Computed properties of In2GaP3 (Cm)

In2GaP3 was modelled from In2GaP3 (Imm2; itself made from InP by substitution) by rearranging the Ga and In atoms into a pattern of space group Cm.

Method
LDA: plane-wave DFT (VASP), gave the structure
G0W0@PBE: many-body GW (VASP), at the LDA geometry
MACE-MPA-0: machine-learned potential, relaxed for itself

Computing times, on virtual CPUs of a shared server
Method | k-points | One run
LDA (VASP) | 4×4×4 | 4.6 min on 2 CPUs
r2SCAN (VASP) | 4×4×4 | 12 min on 2 CPUs
PBE0 (VASP) | 3×3×2 | 12 min on 8 CPUs
G0W0@PBE (VASP) | 2×2×2 | 30 min on 16 CPUs
MACE-MPA-0 | n/a | under 1 s on 1 CPU
One run is the wall time to compute the 12-atom cell from scratch, at fixed geometry with those k-points, plus any analysis of its bands, orbitals and charges, which differs between methods.

The G0W0@PBE gap is rough, as its k-mesh is coarse. The formation energy's elemental references include orthorhombic P.

Structure
The crystal is monoclinic (Cm). Its primitive cell in POSCAR format:
In2GaP3
1.0
2.01 -6.0297 2.8408
-2.01 -6.0297 -2.8408
4.0298 0 -5.6884
P In Ga
6 4 2
Direct
0.3881 0.6119 0.1156
0.8766 0.1234 0.6213
0.039 0.3135 0.1142
0.5459 0.785 0.6436
0.6865 0.961 0.1142
0.215 0.4541 0.6436
0 0 0.0009
0.4993 0.5007 0.4989
0.1705 0.1699 0.4985
0.8301 0.8295 0.4985
0.6657 0.6665 0.0004
0.3335 0.3343 0.0004

Stability
At 0 K, MACE-MPA-0 finds no imaginary vibration at the zone centre. In LDA another ordering, of space group Cc, lies 11 meV/atom lower.

Properties
Method | Band gap (eV) | Formation energy (eV/atom) | Volume per atom (Å³) | Bulk modulus (GPa)
LDA | 0.72 | −0.263 | 22.99 | n/a
G0W0@PBE | 1.53 | n/a | n/a | n/a
MACE-MPA-0 | n/a | −0.276 | 24.77 | 70

In LDA the gap is direct in this ordered cell; the valence edge is mainly P p; the conduction edge is mainly P s, Ga s and In s. The hybrid PBE0 in the program VASP disagrees on the band gap, giving 2.40 eV. The tight-binding model GFN1-xTB has no result, as it failed a test of convergence.